Relaxed structures: In2Ga2Al3N7

The amount of Si in In2Ga2Al3N7 was varied, by putting it in place of one Al atom (site 2 of 3) in cells of 42 and 28 atoms. In each cell the atoms and the lattice relaxed.

In2Ga2Al3N7 (R3m), relaxed in r2SCAN+D3(BJ):
{"group": "R3m", "cell": {"a": 3.223, "c": 55.996}, "sites": [["Al", "3a", 0, 0, 0.0002], ["Al", "3a", 0, 0, 0.2893], ["Al", "3a", 0, 0, 0.8575], ["Ga", "3a", 0, 0, 0.4248], ["Ga", "3a", 0, 0, 0.712], ["In", "3a", 0, 0, 0.1413], ["In", "3a", 0, 0, 0.5731], ["N", "3a", 0, 0, 0.1028], ["N", "3a", 0, 0, 0.2562], ["N", "3a", 0, 0, 0.3902], ["N", "3a", 0, 0, 0.5343], ["N", "3a", 0, 0, 0.6773], ["N", "3a", 0, 0, 0.8244], ["N", "3a", 0, 0, 0.9666]]}

In2Ga2Al3N7 (R3m), relaxed in HSE06:
{"group": "R3m", "cell": {"a": 3.232, "c": 56.001}, "sites": [["Al", "3a", 0, 0, 0.1425], ["Al", "3a", 0, 0, 0.7109], ["Al", "3a", 0, 0, 0.9999], ["Ga", "3a", 0, 0, 0.2879], ["Ga", "3a", 0, 0, 0.5751], ["In", "3a", 0, 0, 0.4269], ["In", "3a", 0, 0, 0.8585], ["N", "3a", 0, 0, 0.0336], ["N", "3a", 0, 0, 0.1757], ["N", "3a", 0, 0, 0.3227], ["N", "3a", 0, 0, 0.4656], ["N", "3a", 0, 0, 0.6097], ["N", "3a", 0, 0, 0.744], ["N", "3a", 0, 0, 0.897]]}

Si substituting for Al (site 2 of 3) in In2Ga2Al3N7 (R3m), 11.1% Si, relaxed in r2SCAN:
42
Lattice="0.0004 -5.5822 0.0003 4.835 -2.7915 0.0005 -1.6101 0.9296 18.7948" pbc="T T T"
Al 0 -5.565 0.042
Al 3.239 -5.591 0.043
Al 1.597 -2.8 0.042
N 1.623 -4.658 0.575
N 3.212 -1.867 0.575
N 0 -1.848 0.575
Ga 1.616 -4.655 2.575
Ga 0 -1.856 2.574
Ga 3.219 -1.864 2.575
N 0 -3.722 3.173
N 3.224 -3.722 3.185
N 1.612 -0.931 3.185
Ga 0 -3.722 5.156
Ga 3.224 -3.722 5.162
Ga 1.612 -0.931 5.162
N 0.001 -5.581 5.768
N 3.225 -5.583 5.77
N 1.611 -2.792 5.768
In 3.224 -5.583 7.963
In 1.612 -2.792 7.96
In 0 0 7.959
N 1.611 -4.652 8.902
N 0.002 -1.86 8.902
N 3.224 -1.863 8.902
Al 1.613 -4.653 10.751
Al 0.002 -1.861 10.751
Al 3.225 -1.862 10.751
N 1.618 -6.511 11.341
N -0.003 -3.72 11.341
N 3.225 -3.728 11.341
In 1.626 -6.506 13.508
In -0.012 -3.715 13.507
In 3.225 -3.737 13.508
N 1.613 -2.792 14.467
N 0.001 -0.001 14.466
N 3.225 -5.583 14.606
Si 3.225 -5.583 16.311
Al 1.613 -2.792 16.279
Al 0.001 -0.001 16.279
N 3.225 -7.33 16.906
N 1.712 -4.71 16.906
N -0.097 -1.919 16.906

Si substituting for Al (site 2 of 3) in In2Ga2Al3N7 (R3m), 11.1% Si, relaxed in PBEsol:
42
Lattice="-0.0011 -5.5855 -0.0008 4.8355 -2.7918 -0.0016 -1.6166 0.9333 18.7597" pbc="T T T"
Al -0.001 -5.568 0.041
Al 3.237 -5.593 0.04
Al 1.596 -2.801 0.041
N 1.622 -4.661 0.573
N 3.212 -1.868 0.572
N -0.001 -1.848 0.573
Ga 1.614 -4.656 2.569
Ga -0.001 -1.856 2.57
Ga 3.218 -1.863 2.569
N -0.002 -3.723 3.169
N 3.222 -3.723 3.18
N 1.611 -0.93 3.181
Ga -0.002 -3.723 5.15
Ga 3.222 -3.723 5.155
Ga 1.611 -0.93 5.156
N -0.002 -5.584 5.762
N 3.223 -5.585 5.763
N 1.609 -2.792 5.762
In 3.222 -5.584 7.946
In 1.609 -2.792 7.943
In -0.002 0.001 7.944
N 1.608 -4.652 8.881
N -0.001 -1.86 8.882
N 3.222 -1.862 8.881
Al 1.61 -4.654 10.734
Al -0.001 -1.861 10.735
Al 3.223 -1.861 10.734
N 1.615 -6.513 11.323
N -0.006 -3.721 11.323
N 3.223 -3.728 11.323
In 1.618 -6.507 13.479
In -0.017 -3.714 13.479
In 3.219 -3.733 13.479
N 1.606 -2.79 14.428
N -0.005 0.003 14.429
N 3.218 -5.582 14.558
Al 1.606 -2.79 16.25
Si 3.218 -5.582 16.274
Al -0.005 0.003 16.251
N 3.217 -7.328 16.863
N 1.705 -4.709 16.864
N -0.106 -1.917 16.865

Si substituting for Al (site 2 of 3) in In2Ga2Al3N7 (R3m), 11.1% Si, relaxed in r2SCAN+D3(BJ):
42
Lattice="0.0004 -5.5639 0.0002 4.8191 -2.7823 0.0005 -1.6049 0.9266 18.744" pbc="T T T"
Al 3.227 -5.572 0.044
Al 0 -5.547 0.043
Al 1.592 -2.79 0.043
N 1.618 -4.643 0.574
N 3.201 -1.861 0.574
N 0 -1.842 0.574
Ga 1.611 -4.639 2.567
Ga 3.209 -1.857 2.567
Ga 0 -1.85 2.567
N 0 -3.709 3.164
N 3.213 -3.71 3.176
N 1.607 -0.927 3.175
Ga 0 -3.709 5.141
Ga 3.213 -3.71 5.147
Ga 1.607 -0.927 5.146
N 0.001 -5.563 5.751
N 3.214 -5.565 5.753
N 1.606 -2.783 5.751
In 3.214 -5.565 7.938
In 1.607 -2.782 7.935
In 0 0 7.935
N 1.606 -4.636 8.878
N 0.002 -1.854 8.878
N 3.213 -1.857 8.878
Al 1.608 -4.637 10.722
Al 0.001 -1.855 10.722
Al 3.214 -1.856 10.722
N 1.612 -6.49 11.31
N -0.002 -3.708 11.309
N 3.214 -3.715 11.31
In 1.621 -6.484 13.47
In -0.012 -3.702 13.47
In 3.214 -3.725 13.47
N 1.607 -2.783 14.43
N 0.001 0 14.429
N 3.214 -5.565 14.568
Al 1.608 -2.783 16.238
Al 0.001 -0.001 16.238
Si 3.214 -5.565 16.27
N 3.214 -7.307 16.863
N 1.706 -4.694 16.863
N -0.096 -1.912 16.862

Si substituting for Al (site 2 of 3) in In2Ga2Al3N7 (R3m), 11.1% Si, relaxed in HSE06:
42
Lattice="-0.0001 -5.5816 -0.0001 4.8336 -2.7907 -0.0002 -1.6117 0.9305 18.7426" pbc="T T T"
Al 0 -5.564 0.037
Al 3.238 -5.591 0.037
Al 1.596 -2.8 0.037
N 1.623 -4.658 0.57
N 3.211 -1.867 0.57
N 0 -1.847 0.57
Ga 1.615 -4.654 2.568
Ga 0 -1.855 2.568
Ga 3.218 -1.863 2.568
N 0 -3.721 3.164
N 3.222 -3.721 3.176
N 1.611 -0.93 3.176
Ga 0 -3.721 5.149
Ga 3.222 -3.721 5.155
Ga 1.611 -0.93 5.155
N 0 -5.58 5.763
N 3.223 -5.582 5.764
N 1.61 -2.791 5.763
In 3.222 -5.582 7.949
In 1.611 -2.791 7.947
In 0 0 7.947
N 1.61 -4.651 8.872
N 0.001 -1.86 8.872
N 3.222 -1.862 8.872
Al 1.611 -4.651 10.721
Al 0 -1.86 10.721
Al 3.222 -1.86 10.721
N 1.615 -6.509 11.316
N -0.005 -3.718 11.316
N 3.222 -3.726 11.316
In 1.622 -6.505 13.471
In -0.012 -3.714 13.471
In 3.222 -3.734 13.471
N 1.611 -2.79 14.415
N 0 0 14.415
N 3.222 -5.581 14.551
Al 1.611 -2.79 16.227
Al -0.001 0 16.227
Si 3.222 -5.581 16.257
N 3.222 -7.325 16.85
N 1.712 -4.709 16.85
N -0.102 -1.919 16.85

Si substituting for Al (site 2 of 3) in In2Ga2Al3N7 (R3m), 16.7% Si, spin-polarized, relaxed in r2SCAN:
28
Lattice="1.6153 -2.7978 0 -1.6153 -2.7978 0 1.6153 0.9326 -37.3726" pbc="T T T"
N 1.615 -0.933 -36.833
Ga 1.615 -0.933 -34.851
N 1.615 -2.798 -34.23
Ga 1.615 -2.798 -32.266
N 0 -1.865 -31.65
In 0 -1.865 -29.467
N 1.615 -0.933 -28.551
Al 1.615 -0.933 -26.688
N 1.615 -2.798 -26.126
In 1.615 -2.798 -23.94
N 0 -1.865 -23.019
Al 0 -1.865 -21.162
N 1.615 -0.933 -20.565
Al 0 -3.73 -18.676
N 1.615 -2.798 -18.091
Ga 1.615 -2.798 -16.137
N 0 -1.865 -15.491
Ga 0 -1.865 -13.55
N 0 -3.73 -12.909
In 0 -3.73 -10.748
N 1.615 -2.798 -9.807
Al 1.615 -2.798 -7.965
N 0 -1.865 -7.374
In 0 -1.865 -5.207
N 0 -3.73 -4.165
Si 0 -3.73 -2.459
N 1.615 -2.798 -1.951
Al 0 0 0.003

Si substituting for Al (site 2 of 3) in In2Ga2Al3N7 (R3m), 16.7% Si, spin-polarized, relaxed in PBEsol:
28
Lattice="1.6156 -2.7983 0 -1.6156 -2.7983 0 1.6156 0.9328 -37.3318" pbc="T T T"
Al 1.616 0.933 -37.327
N 1.616 -0.933 -36.797
Ga 1.616 -0.933 -34.811
N 1.616 -2.798 -34.194
Ga 1.616 -2.798 -32.228
N 0 -1.866 -31.614
In 0 -1.866 -29.437
N 1.616 -0.933 -28.525
Al 1.616 -0.933 -26.657
N 1.616 -2.798 -26.097
In 1.616 -2.798 -23.92
N 0 -1.866 -23.002
Al 0 -1.866 -21.14
N 1.616 -0.933 -20.545
Al 0 -3.731 -18.653
N 1.616 -2.798 -18.066
Ga 1.616 -2.798 -16.114
N 0 -1.866 -15.468
Ga 0 -1.866 -13.526
N 0 -3.731 -12.888
In 0 -3.731 -10.733
N 1.616 -2.798 -9.797
Al 1.616 -2.798 -7.949
N 0 -1.866 -7.359
In 0 -1.866 -5.203
N 0 -3.731 -4.175
Si 0 -3.731 -2.459
N 1.616 -2.798 -1.957

Si substituting for Al (site 2 of 3) in In2Ga2Al3N7 (R3m), 16.7% Si, spin-polarized, relaxed in r2SCAN+D3(BJ):
28
Lattice="1.6099 -2.7885 0 -1.6099 -2.7885 0 1.6099 0.9295 -37.2673" pbc="T T T"
N 1.61 -0.929 -36.73
Ga 1.61 -0.929 -34.755
N 1.61 -2.788 -34.136
Ga 1.61 -2.788 -32.178
N 0 -1.859 -31.562
In 0 -1.859 -29.387
N 1.61 -0.929 -28.47
Al 1.61 -0.929 -26.612
N 1.61 -2.788 -26.052
In 1.61 -2.788 -23.875
N 0 -1.859 -22.953
Al 0 -1.859 -21.101
N 1.61 -0.929 -20.506
Al 0 -3.718 -18.624
N 1.61 -2.788 -18.04
Ga 1.61 -2.788 -16.093
N 0 -1.859 -15.448
Ga 0 -1.859 -13.512
N 0 -3.718 -12.874
In 0 -3.718 -10.719
N 1.61 -2.788 -9.777
Al 1.61 -2.788 -7.94
N 0 -1.859 -7.351
In 0 -1.859 -5.191
N 0 -3.718 -4.151
Si 0 -3.718 -2.448
N 1.61 -2.788 -1.944
Al 0 0 0.002

Si substituting for Al (site 2 of 3) in In2Ga2Al3N7 (R3m), 16.7% Si, spin-polarized, relaxed in HSE06:
28
Lattice="1.6143 -2.7961 0 -1.6143 -2.7961 0 1.6143 0.932 -37.2551" pbc="T T T"
N 1.614 -0.932 -36.729
Ga 1.614 -0.932 -34.749
N 1.614 -2.796 -34.128
Ga 1.614 -2.796 -32.164
N 0 -1.864 -31.543
In 0 -1.864 -29.37
N 1.614 -0.932 -28.469
Al 1.614 -0.932 -26.607
N 1.614 -2.796 -26.038
In 1.614 -2.796 -23.865
N 0 -1.864 -22.959
Al 0 -1.864 -21.102
N 1.614 -0.932 -20.506
Al 0 -3.728 -18.621
N 1.614 -2.796 -18.032
Ga 1.614 -2.796 -16.081
N 0 -1.864 -15.434
Ga 0 -1.864 -13.493
N 0 -3.728 -12.849
In 0 -3.728 -10.696
N 1.614 -2.796 -9.774
Al 1.614 -2.796 -7.93
N 0 -1.864 -7.337
In 0 -1.864 -5.182
N 0 -3.728 -4.166
Si 0 -3.728 -2.455
N 1.614 -2.796 -1.965
Al 1.614 -2.796 -0.013
